Relaxed structures: W2TiMoTe8

In W2TiMoTe8, every Te atom was replaced by S or Se. Each began in the structure of W2TiMoTe8, and the atoms and the lattice relaxed within its symmetry.

W2TiMoTe8 (Pmm2), relaxed in rev-vdW-DF2 (Quantum ESPRESSO) (doubtful: two programs disagree under rev-vdW-DF2):
{"group": "Pmm2", "cell": {"a": 3.577, "b": 13.98, "c": 6.23}, "sites": [["Mo", "1a", 0, 0, 0.3323], ["Te", "2g", 0, 0.1283, 0.6658], ["Te", "2g", 0, 0.3743, 0.3317], ["Te", "2h", 0.5, 0.1289, 0.1669], ["Te", "2h", 0.5, 0.3662, 0.8323], ["Ti", "1b", 0, 0.5, 0.6852], ["W", "1c", 0.5, 0, 0.8347], ["W", "1d", 0.5, 0.5, 0.1544]]}

W2TiMoS8 (Pmm2), relaxed in r2SCAN+rVV10 (VASP):
{"group": "Pmm2", "cell": {"a": 3.2, "b": 12.287, "c": 5.59}, "sites": [["Mo", "1a", 0, 0, 0.3319], ["S", "2g", 0, 0.1255, 0.6666], ["S", "2g", 0, 0.3769, 0.3317], ["S", "2h", 0.5, 0.1258, 0.1653], ["S", "2h", 0.5, 0.3724, 0.8331], ["Ti", "1b", 0, 0.5, 0.6834], ["W", "1c", 0.5, 0, 0.8344], ["W", "1d", 0.5, 0.5, 0.1569]]}

W2TiMoS8 (Pmm2), relaxed in rev-vdW-DF2 (Quantum ESPRESSO):
{"group": "Pmm2", "cell": {"a": 3.197, "b": 12.22, "c": 5.579}, "sites": [["Mo", "1a", 0, 0, 0.3322], ["S", "2g", 0, 0.1274, 0.6666], ["S", "2g", 0, 0.3749, 0.332], ["S", "2h", 0.5, 0.1277, 0.1656], ["S", "2h", 0.5, 0.3711, 0.8327], ["Ti", "1b", 0, 0.5, 0.6806], ["W", "1c", 0.5, 0, 0.8343], ["W", "1d", 0.5, 0.5, 0.1589]]}

W2TiMoSe8 (Pmm2), relaxed in rev-vdW-DF2 (Quantum ESPRESSO) (doubtful: two programs disagree under rev-vdW-DF2):
{"group": "Pmm2", "cell": {"a": 3.326, "b": 12.901, "c": 5.805}, "sites": [["Mo", "1a", 0, 0, 0.3326], ["Se", "2g", 0, 0.1283, 0.6666], ["Se", "2g", 0, 0.3742, 0.3322], ["Se", "2h", 0.5, 0.1287, 0.1664], ["Se", "2h", 0.5, 0.369, 0.8315], ["Ti", "1b", 0, 0.5, 0.6821], ["W", "1c", 0.5, 0, 0.8349], ["W", "1d", 0.5, 0.5, 0.157]]}
